Relaxed structures: Mg3Zn2O5

In Mg3Zn2O5, one O atom in 20 (next to 3 Mg and 3 Zn) was replaced by N or P. All runs used one cell of 40 atoms, in which the atoms and the lattice relaxed.

P substituting for O (next to 3 Mg and 3 Zn) in Mg3Zn2O5 (R-3m), 1 in 20, spin-polarized, relaxed in PBEsol (VASP):
40
Lattice="-3.0287 5.2478 -0.0011 -3.0314 -5.2493 0.0001 0.0028 3.4976 12.4955" pbc="T T T"
O -3.037 -1.747 1.143
O -4.535 0.886 1.154
O -1.537 0.887 1.155
O -3.035 3.483 1.154
Mg -3.036 -3.416 2.319
Mg -4.482 -0.912 2.318
Mg -1.591 -0.913 2.32
Mg -3.036 1.752 2.489
O -3.037 -0.024 3.639
O -4.575 2.639 3.634
O -1.5 2.64 3.641
P -3.037 5.252 3.907
Zn -3.03 -1.75 4.941
Zn -4.459 0.923 5.12
Zn -1.603 0.926 5.135
Zn -3.029 3.4 5.124
O -3.037 1.752 6.239
O -3.036 -3.427 6.406
O -4.487 -0.911 6.404
O -1.582 -0.909 6.407
Zn -3.033 5.249 7.506
Zn -3.036 -0.049 7.619
Zn -4.591 2.648 7.617
Zn -1.476 2.651 7.619
O -4.539 0.88 8.821
O -1.529 0.881 8.821
O -3.033 3.488 8.821
O -3.034 -1.749 8.92
Mg -3.034 1.75 10.016
Mg -4.546 4.375 10.015
Mg -1.52 4.376 10.016
Mg -3.032 6.996 10.015
O -3.034 0.007 11.243
O -4.543 2.622 11.242
O -1.524 2.622 11.243
O -3.033 5.249 11.209
Mg -3.033 3.521 12.425
Mg -4.53 6.113 12.425
Mg -1.536 6.114 12.425
Mg -3.035 -1.749 12.452
